Relaxed structures: TiTaAl2

In TiTaAl2, one Al atom in 16 was replaced by Zn or Ga. All runs used one cell of 32 atoms, in which the atoms and the lattice relaxed.

TiTaAl2 (P4/mmm), relaxed in BEEF-vdW (VASP):
{"group": "P4/mmm", "cell": {"a": 3.994, "c": 4.109}, "sites": [["Al", "2e", 0, 0.5, 0.5], ["Ta", "1c", 0.5, 0.5, 0], ["Ti", "1a", 0, 0, 0]]}

TiTaAl2 (P4/mmm), relaxed in r2SCAN+SOC (our DFT code):
{"group": "P4/mmm", "cell": {"a": 3.976, "c": 4.096}, "sites": [["Al", "2e", 0, 0.5, 0.5], ["Ta", "1c", 0.5, 0.5, 0], ["Ti", "1a", 0, 0, 0]]}

TiTaAl2 (P4/mmm), relaxed in HSE06 (our DFT code):
{"group": "P4/mmm", "cell": {"a": 3.973, "c": 4.103}, "sites": [["Al", "2e", 0, 0.5, 0.5], ["Ta", "1c", 0.5, 0.5, 0], ["Ti", "1a", 0, 0, 0]]}

Zn substituting for Al in TiTaAl2 (P4/mmm), 1 in 16, relaxed in r2SCAN (our DFT code):
{"group": "Fmmm", "cell": {"a": 8.185, "b": 15.882, "c": 15.908}, "sites": [["Al", "4a", 0, 0, 0], ["Al", "8c", 0, 0.25, 0.25], ["Al", "8h", 0, 0.25, 0.5], ["Al", "8i", 0, 0, 0.2511], ["Al", "16m", 0, 0.124, 0.3758], ["Al", "16m", 0, 0.1254, 0.1249], ["Ta", "16j", 0.25, 0.25, 0.1247], ["Ta", "16n", 0.2471, 0, 0.1253], ["Ti", "16k", 0.25, 0.1252, 0.25], ["Ti", "16o", 0.2492, 0.1247, 0], ["Zn", "4b", 0, 0, 0.5]]}

Zn substituting for Al in TiTaAl2 (P4/mmm), 1 in 16, relaxed in PBEsol (our DFT code):
{"group": "Fmmm", "cell": {"a": 8.161, "b": 15.781, "c": 15.815}, "sites": [["Al", "4a", 0, 0, 0], ["Al", "8c", 0, 0.25, 0.25], ["Al", "8h", 0, 0.2499, 0.5], ["Al", "8i", 0, 0, 0.2509], ["Al", "16m", 0, 0.1239, 0.376], ["Al", "16m", 0, 0.1252, 0.125], ["Ta", "16j", 0.25, 0.25, 0.1247], ["Ta", "16n", 0.2479, 0, 0.1253], ["Ti", "16k", 0.25, 0.1252, 0.25], ["Ti", "16o", 0.2491, 0.1247, 0], ["Zn", "4b", 0, 0, 0.5]]}

Zn substituting for Al in TiTaAl2 (P4/mmm), 1 in 16, relaxed in BEEF-vdW (VASP):
{"group": "Fmmm", "cell": {"a": 8.212, "b": 15.954, "c": 15.983}, "sites": [["Al", "4a", 0, 0, 0], ["Al", "8c", 0, 0.25, 0.25], ["Al", "8h", 0, 0.2498, 0.5], ["Al", "8i", 0, 0, 0.2512], ["Al", "16m", 0, 0.1241, 0.3756], ["Al", "16m", 0, 0.1254, 0.125], ["Ta", "16j", 0.25, 0.25, 0.1248], ["Ta", "16n", 0.2468, 0, 0.1254], ["Ti", "16k", 0.25, 0.1252, 0.25], ["Ti", "16o", 0.2487, 0.1249, 0], ["Zn", "4b", 0, 0, 0.5]]}

Zn substituting for Al in TiTaAl2 (P4/mmm), 1 in 16, relaxed in r2SCAN+SOC (our DFT code):
{"group": "Fmmm", "cell": {"a": 8.181, "b": 15.882, "c": 15.907}, "sites": [["Al", "4a", 0, 0, 0], ["Al", "8c", 0, 0.25, 0.25], ["Al", "8h", 0, 0.25, 0.5], ["Al", "8i", 0, 0, 0.251], ["Al", "16m", 0, 0.124, 0.3758], ["Al", "16m", 0, 0.1254, 0.1249], ["Ta", "16j", 0.25, 0.25, 0.1247], ["Ta", "16n", 0.2471, 0, 0.1253], ["Ti", "16k", 0.25, 0.1252, 0.25], ["Ti", "16o", 0.2493, 0.1247, 0], ["Zn", "4b", 0, 0, 0.5]]}

Zn substituting for Al in TiTaAl2 (P4/mmm), 1 in 16, relaxed in HSE06 (our DFT code):
{"group": "Fmmm", "cell": {"a": 8.179, "b": 15.884, "c": 15.924}, "sites": [["Al", "4a", 0, 0, 0], ["Al", "8c", 0, 0.25, 0.25], ["Al", "8h", 0, 0.2495, 0.5], ["Al", "8i", 0, 0, 0.2526], ["Al", "16m", 0, 0.1232, 0.3761], ["Al", "16m", 0, 0.1264, 0.1251], ["Ta", "16j", 0.25, 0.25, 0.1249], ["Ta", "16n", 0.2416, 0, 0.1253], ["Ti", "16k", 0.25, 0.1249, 0.25], ["Ti", "16o", 0.2475, 0.1251, 0], ["Zn", "4b", 0, 0, 0.5]]}

Ga substituting for Al in TiTaAl2 (P4/mmm), 1 in 16, relaxed in r2SCAN (our DFT code):
{"group": "Fmmm", "cell": {"a": 8.187, "b": 15.88, "c": 15.915}, "sites": [["Al", "4a", 0, 0, 0], ["Al", "8c", 0, 0.25, 0.25], ["Al", "8h", 0, 0.2496, 0], ["Al", "8i", 0, 0, 0.2497], ["Al", "16m", 0, 0.1247, 0.1248], ["Al", "16m", 0, 0.1256, 0.3744], ["Ga", "4b", 0, 0, 0.5], ["Ta", "16j", 0.25, 0.25, 0.1247], ["Ta", "16n", 0.2491, 0, 0.3749], ["Ti", "16k", 0.25, 0.1249, 0.25], ["Ti", "16o", 0.2493, 0.1246, 0.5]]}

Ga substituting for Al in TiTaAl2 (P4/mmm), 1 in 16, relaxed in PBEsol (our DFT code):
{"group": "Fmmm", "cell": {"a": 8.149, "b": 15.801, "c": 15.833}, "sites": [["Al", "4a", 0, 0, 0], ["Al", "8c", 0, 0.25, 0.25], ["Al", "8h", 0, 0.2496, 0], ["Al", "8i", 0, 0, 0.2497], ["Al", "16m", 0, 0.1246, 0.1248], ["Al", "16m", 0, 0.1255, 0.3745], ["Ga", "4b", 0, 0, 0.5], ["Ta", "16j", 0.25, 0.25, 0.1247], ["Ta", "16n", 0.2489, 0, 0.3749], ["Ti", "16k", 0.25, 0.1249, 0.25], ["Ti", "16o", 0.2493, 0.1246, 0.5]]}

Ga substituting for Al in TiTaAl2 (P4/mmm), 1 in 16, relaxed in BEEF-vdW (VASP):
{"group": "Fmmm", "cell": {"a": 8.211, "b": 15.956, "c": 15.988}, "sites": [["Al", "4a", 0, 0, 0], ["Al", "8c", 0, 0.25, 0.25], ["Al", "8h", 0, 0.2497, 0], ["Al", "8i", 0, 0, 0.2498], ["Al", "16m", 0, 0.1247, 0.1249], ["Al", "16m", 0, 0.1256, 0.3743], ["Ga", "4b", 0, 0, 0.5], ["Ta", "16j", 0.25, 0.25, 0.1247], ["Ta", "16n", 0.2495, 0, 0.3748], ["Ti", "16k", 0.25, 0.125, 0.25], ["Ti", "16o", 0.2495, 0.1247, 0.5]]}

Ga substituting for Al in TiTaAl2 (P4/mmm), 1 in 16, relaxed in r2SCAN+SOC (our DFT code):
{"group": "Fmmm", "cell": {"a": 8.182, "b": 15.882, "c": 15.916}, "sites": [["Al", "4a", 0, 0, 0], ["Al", "8c", 0, 0.25, 0.25], ["Al", "8h", 0, 0.2496, 0], ["Al", "8i", 0, 0, 0.2497], ["Al", "16m", 0, 0.1247, 0.1248], ["Al", "16m", 0, 0.1256, 0.3744], ["Ga", "4b", 0, 0, 0.5], ["Ta", "16j", 0.25, 0.25, 0.1247], ["Ta", "16n", 0.2491, 0, 0.3749], ["Ti", "16k", 0.25, 0.1249, 0.25], ["Ti", "16o", 0.2492, 0.1246, 0.5]]}

Ga substituting for Al in TiTaAl2 (P4/mmm), 1 in 16, relaxed in HSE06 (our DFT code):
{"group": "Fmmm", "cell": {"a": 8.197, "b": 15.861, "c": 15.911}, "sites": [["Al", "4a", 0, 0, 0], ["Al", "8c", 0, 0.25, 0.25], ["Al", "8h", 0, 0.2496, 0], ["Al", "8i", 0, 0, 0.2498], ["Al", "16m", 0, 0.1247, 0.1249], ["Al", "16m", 0, 0.1255, 0.3745], ["Ga", "4b", 0, 0, 0.5], ["Ta", "16j", 0.25, 0.25, 0.1246], ["Ta", "16n", 0.2493, 0, 0.3748], ["Ti", "16k", 0.25, 0.125, 0.25], ["Ti", "16o", 0.2497, 0.1247, 0.5]]}
